Relaxed structures: Rb2NbF6

The amount of O in Rb2NbF6 was varied, by putting it in place of one F atom in cells of 27, 18 and 9 atoms. In each cell the atoms and the lattice relaxed.

Rb2NbF6 (P-3m1), relaxed in LDA (VASP):
{"group": "P-3m1", "cell": {"a": 5.922, "c": 4.502}, "sites": [["F", "6i", 0.1623, 0.3247, 0.2325], ["Nb", "1a", 0, 0, 0], ["Rb", "2d", "1/3", "2/3", 0.71]]}

Rb2NbF6 (P-3m1), relaxed in r2SCAN+SOC (our DFT code):
{"group": "P-3m1", "cell": {"a": 6.09, "c": 4.696}, "sites": [["F", "6i", 0.159, 0.3179, 0.2262], ["Nb", "1a", 0, 0, 0], ["Rb", "2d", "1/3", "2/3", 0.7038]]}

O substituting for F in Rb2NbF6 (P-3m1), 5.56% O, relaxed in r2SCAN (our DFT code) (doubtful: the cells may differ in a second way, such as a distortion that only some of them made, so their differences needn't come from the stated change):
27
Lattice="-3.137 5.3554 4.5325 -3.1721 -5.3721 4.5289 6.2811 0.0218 4.5126" pbc="T T T"
F 0.003 -1.613 3.418
F -1.435 0.804 3.423
O 1.367 0.839 3.516
Nb 0.082 0.067 4.421
F -3.151 -3.828 5.047
F 4.884 -0.7 5.043
F -1.751 4.452 5.027
F -1.466 -0.833 5.507
F 1.304 -0.858 5.641
F -0.135 1.562 5.666
Rb 3.382 1.624 5.663
Rb -3.044 1.975 5.744
Rb -0.347 -3.543 5.766
F 1.556 -4.389 7.66
Rb -2.816 -1.658 7.804
F -4.622 0.853 7.795
Rb -0.071 3.341 7.838
F 2.995 3.457 7.771
Rb 2.937 -1.542 7.887
F -0.023 -1.513 8.496
F 1.387 0.735 8.548
F -1.42 0.905 8.614
Nb -0.038 0.035 9.778
F -1.66 -0.952 10.318
F 1.533 -1.014 10.411
F 0.152 1.902 10.369
Nb 0.004 -0.036 12.866

O substituting for F in Rb2NbF6 (P-3m1), 5.56% O, relaxed in PBEsol (our DFT code) (doubtful: it relaxed to a cell whose proportions differ from the given one's by over 8%):
27
Lattice="-3.0146 5.2295 4.7831 -3.0366 -5.2381 4.7784 6.0627 0.0147 4.7884" pbc="T T T"
F 0.002 -1.645 3.696
F -1.431 0.824 3.696
O 1.388 0.812 3.728
Nb 0.109 0.066 4.685
F -3.052 -3.598 5.82
F -1.428 -0.819 5.806
F 4.63 -0.817 5.841
F -1.589 4.37 5.827
F 1.361 -0.847 5.915
F -0.062 1.603 5.92
Rb -0.045 -3.41 6.246
Rb -2.962 1.687 6.202
Rb 3.03 1.733 6.204
Rb -2.972 -1.74 8.061
Rb 0.001 3.509 8.114
Rb 3.082 -1.706 8.188
F 1.614 -4.41 8.459
F 0.014 -1.628 8.532
F -4.609 0.8 8.467
F -1.432 0.844 8.537
F 1.431 0.842 8.522
F 3.041 3.572 8.466
Nb 0.002 0.022 9.607
F -1.424 -0.823 10.675
F 1.431 -0.814 10.679
F 0.012 1.67 10.682
Nb 0.018 -0.014 14.322

O substituting for F in Rb2NbF6 (P-3m1), 5.56% O, relaxed in r2SCAN+SOC (our DFT code) (doubtful: the cells may differ in a second way, such as a distortion that only some of them made, so their differences needn't come from the stated change):
27
Lattice="-3.1372 5.3543 4.5287 -3.1679 -5.3706 4.5276 6.2827 0.0182 4.5139" pbc="T T T"
F 0.005 -1.613 3.416
F -1.435 0.801 3.42
O 1.366 0.84 3.513
Nb 0.082 0.067 4.418
F -3.149 -3.826 5.043
F 4.882 -0.701 5.039
F -1.75 4.448 5.024
F -1.465 -0.835 5.505
F 1.306 -0.858 5.637
F -0.137 1.56 5.663
Rb 3.388 1.621 5.66
Rb -3.045 1.972 5.742
Rb -0.35 -3.54 5.765
F 1.567 -4.39 7.651
Rb -2.81 -1.656 7.804
F -4.615 0.858 7.795
Rb -0.068 3.337 7.837
F 3.005 3.456 7.766
Rb 2.938 -1.553 7.886
F -0.023 -1.511 8.491
F 1.384 0.731 8.544
F -1.421 0.905 8.621
Nb -0.036 0.033 9.779
F -1.646 -0.961 10.323
F 1.538 -1.016 10.411
F 0.16 1.899 10.369
Nb 0.013 -0.04 12.863

O substituting for F in Rb2NbF6 (P-3m1), 8.33% O, relaxed in r2SCAN (our DFT code):
18
Lattice="6.0889 0.0274 0.0106 -3.0208 5.2321 0 0.0167 0.0096 9.4787" pbc="T T T"
Nb 0.012 0.007 0.004
F 0.017 1.683 1.038
F -1.555 4.406 1.038
F 1.643 4.437 1.092
Rb 3.049 1.76 1.462
Rb 0.076 3.532 3.359
O 1.392 0.804 3.713
F 4.675 0.859 3.66
F 3.081 3.619 3.66
Nb 0.106 0.061 4.648
F 1.619 4.423 5.751
F -0.082 1.589 5.883
F -1.686 4.367 5.883
Rb 3.071 1.773 6.128
Rb 0.071 3.529 7.998
F 1.47 0.848 8.414
F 4.655 0.861 8.461
F 3.073 3.601 8.461

O substituting for F in Rb2NbF6 (P-3m1), 8.33% O, relaxed in PBEsol (our DFT code):
18
Lattice="6.0596 0.0255 0.023 -3.0077 5.2095 0 0.0357 0.0206 9.6104" pbc="T T T"
Nb 0.01 0.006 0.003
F 0.032 1.664 1.057
F -1.55 4.405 1.057
F 1.662 4.433 1.151
Rb 3.037 1.753 1.533
Rb 0.089 3.524 3.424
F 4.666 0.866 3.732
F 3.083 3.608 3.732
O 1.411 0.814 3.787
Nb 0.116 0.067 4.719
F 1.61 4.403 5.819
F -0.08 1.589 5.957
F -1.672 4.346 5.957
Rb 3.067 1.771 6.195
Rb 0.081 3.52 8.077
F 1.449 0.836 8.498
F 4.649 0.849 8.587
F 3.06 3.602 8.587

O substituting for F in Rb2NbF6 (P-3m1), 8.33% O, relaxed in r2SCAN+SOC (our DFT code):
18
Lattice="6.0756 0.0254 0.0131 -3.0158 5.2235 0 0.0204 0.0118 9.5289" pbc="T T T"
Nb 0.012 0.007 0
F 0.023 1.673 1.053
F -1.556 4.407 1.053
F 1.652 4.436 1.117
Rb 3.045 1.758 1.481
Rb 0.076 3.526 3.38
O 1.394 0.805 3.74
F 4.666 0.859 3.686
F 3.077 3.611 3.686
Nb 0.108 0.062 4.676
F 1.612 4.413 5.779
F -0.081 1.589 5.913
F -1.68 4.359 5.913
Rb 3.066 1.77 6.16
Rb 0.069 3.522 8.034
F 1.457 0.841 8.438
F 4.649 0.854 8.496
F 3.064 3.6 8.496

O substituting for F in Rb2NbF6 (P-3m1), 8.33% O, relaxed in HSE06 (our DFT code):
18
Lattice="6.1906 0.0338 0.0024 -3.0661 5.3106 0 0.004 0.0023 9.6381" pbc="T T T"
Nb 0.017 0.01 0.004
F 0.023 1.702 1.017
F -1.581 4.48 1.017
F 1.679 4.51 1.06
Rb 3.099 1.789 1.447
Rb 0.09 3.592 3.315
F 4.801 0.857 3.721
F 3.143 3.73 3.721
O 1.382 0.798 3.839
Nb 0.092 0.053 4.734
F 1.647 4.491 5.785
F -0.117 1.547 5.971
F -1.785 4.435 5.971
Rb 3.121 1.802 6.31
Rb 0.075 3.584 8.157
F 1.485 0.857 8.595
F 4.735 0.876 8.639
F 3.126 3.663 8.639

O substituting for F in Rb2NbF6 (P-3m1), 16.7% O, relaxed in r2SCAN (our DFT code) (doubtful):
9
Lattice="-0.0103 -0.0059 -4.8042 2.9863 -5.1724 0 -3.0929 -5.234 -0.0131" pbc="T T T"
F 1.533 -6.012 -3.79
F -0.194 -8.841 -3.671
F -1.781 -6.092 -3.671
Rb -0.04 -3.471 -3.364
Rb 0.025 -6.882 -1.505
F 1.582 -4.354 -1.075
F 0.006 -1.626 -1.075
O -1.703 -4.432 -1.033
Nb -2.987 -5.173 -0.099

O substituting for F in Rb2NbF6 (P-3m1), 16.7% O, relaxed in PBEsol (our DFT code):
9
Lattice="-0.0156 -0.009 -4.8286 2.9777 -5.1575 0 -3.0932 -5.2242 -0.0199" pbc="T T T"
F 1.517 -6.001 -3.822
F -0.213 -8.827 -3.697
F -1.795 -6.086 -3.697
Rb -0.051 -3.468 -3.382
Rb 0.026 -6.861 -1.522
F 1.58 -4.342 -1.078
F 0.007 -1.618 -1.078
O -1.699 -4.419 -1.036
Nb -2.99 -5.164 -0.101

O substituting for F in Rb2NbF6 (P-3m1), 16.7% O, relaxed in LDA (VASP):
9
Lattice="-0.0085 -0.0049 -4.6303 2.9011 -5.0248 0 -2.9979 -5.0807 -0.0107" pbc="T T T"
F 1.472 -5.85 -3.631
F -0.184 -8.547 -3.509
F -1.692 -5.935 -3.509
Rb -0.041 -3.373 -3.257
Rb 0.02 -6.688 -1.422
F 1.505 -4.215 -1.062
F 0.003 -1.614 -1.062
O -1.61 -4.279 -1.028
Nb -2.892 -5.02 -0.095

O substituting for F in Rb2NbF6 (P-3m1), 16.7% O, relaxed in r2SCAN+SOC (our DFT code):
9
Lattice="-0.0104 -0.006 -4.8034 2.9863 -5.1725 0 -3.0929 -5.234 -0.0132" pbc="T T T"
F 1.533 -6.012 -3.79
F -0.194 -8.841 -3.67
F -1.781 -6.092 -3.67
Rb -0.041 -3.472 -3.362
Rb 0.024 -6.883 -1.503
F 1.582 -4.354 -1.076
F 0.007 -1.625 -1.076
O -1.703 -4.432 -1.033
Nb -2.987 -5.173 -0.099

O substituting for F in Rb2NbF6 (P-3m1), 16.7% O, relaxed in HSE06 (our DFT code):
9
Lattice="-0.0109 -0.0063 -4.9179 3.0231 -5.2361 0 -3.1311 -5.2985 -0.0141" pbc="T T T"
F 1.566 -6.078 -3.909
F -0.205 -8.983 -3.778
F -1.836 -6.158 -3.778
Rb -0.03 -3.508 -3.422
Rb 0.037 -6.96 -1.588
F 1.629 -4.423 -1.077
F 0.007 -1.614 -1.077
O -1.75 -4.501 -1.016
Nb -3.026 -5.238 -0.096
